Computed properties of SrLa (P-3m1)

This crystal was built from CaLa (P-3m1) by replacing Ca by Sr.

How was it computed?
Our DFT code relaxed the cell in r2SCAN, with our DFT code's soft PAW datasets, plane waves to 500 eV, Gaussian smearing of 0.1 eV. A copy was also relaxed with the hybrid HSE06 (our DFT code).

Computing times, on virtual CPUs of a shared AMD EPYC server
Method | k-points | One run
r2SCAN (our DFT code) | 11×11×3 | 38 s on 1 CPU
r2SCAN+SOC (our DFT code) | 11×11×3 | 80 s on 1 CPU
r2SCAN-L (VASP) | 11×11×3 | not given
HSE06 (our DFT code) | 9×9×3 | 60 s on 4 CPUs
One run is the wall time to compute the 4-atom cell from scratch, at fixed geometry with those k-points, plus any analysis of its bands, orbitals and charges, which differs between methods.

The plasma energy is the unscreened one, from the bands' slopes on the Fermi surface, which was sampled on a fine grid of its own, and not on the k-mesh. It is not the plasmon's energy, which is shifted by transitions between bands. Among metals that have been measured, Drude fits to optical data mostly come within 10% of such values for simple and noble metals. They are up to about 40% lower for transition metals and their compounds, and lower still for strongly correlated ones. The mean over directions is a root mean square. The product ρλ of resistivity and mean free path follows from the Fermi surface alone, which was sampled on a fine grid of its own, and not on the k-mesh. It assumes one mean free path λ for all electrons, and gives neither ρ nor λ by itself. The smaller it is, the less resistivity a thin film's or wire's surfaces add. As a guide to real films it is rough: among metals that have been measured, fits to resistivity against thickness match it for some, and are larger for most, at times tenfold. The mean over directions is a harmonic one. HSE06 tends to make a metal's bands too wide and its moments too large, so a GGA is often nearer to measurement.

Where are the atoms?
The crystal is trigonal (P-3m1). Its primitive cell in POSCAR format:
SrLa
1.0
4.0082 0 0
-2.0041 3.4712 0
0 0 13.2308
Sr La
2 2
Direct
0.3333 0.6667 0.1374
0.6667 0.3333 0.8626
0.3333 0.6667 0.6065
0.6667 0.3333 0.3935

What does the calculation predict?
Formation energy (eV/atom): r2SCAN gives 0.081, HSE06 gives 0.072
Volume per atom (Å³): r2SCAN gives 46.02, HSE06 gives 46.82
Drude plasma energy (mean over directions), in eV: r2SCAN gives 2.04
Resistivity times mean free path, ρλ (mean over directions), in 10⁻¹⁶ Ω m²: r2SCAN gives 37.1

It has no band gap in r2SCAN. It has none in HSE06 either. Local-orbital PBEsol in the program SIESTA disagrees on the volume per atom, giving 41.50 Å³. The machine-learned potential PET-OMAD-S disagrees on the volume per atom, giving 41.83 Å³.

What is known of its stability?
At 0 K, PBEsol in our DFT code finds no imaginary vibration in a supercell of 128 atoms, though the machine-learned potential PET-OMAD-S finds a vibration that is very soft or unstable. In r2SCAN it is unstable against its elements.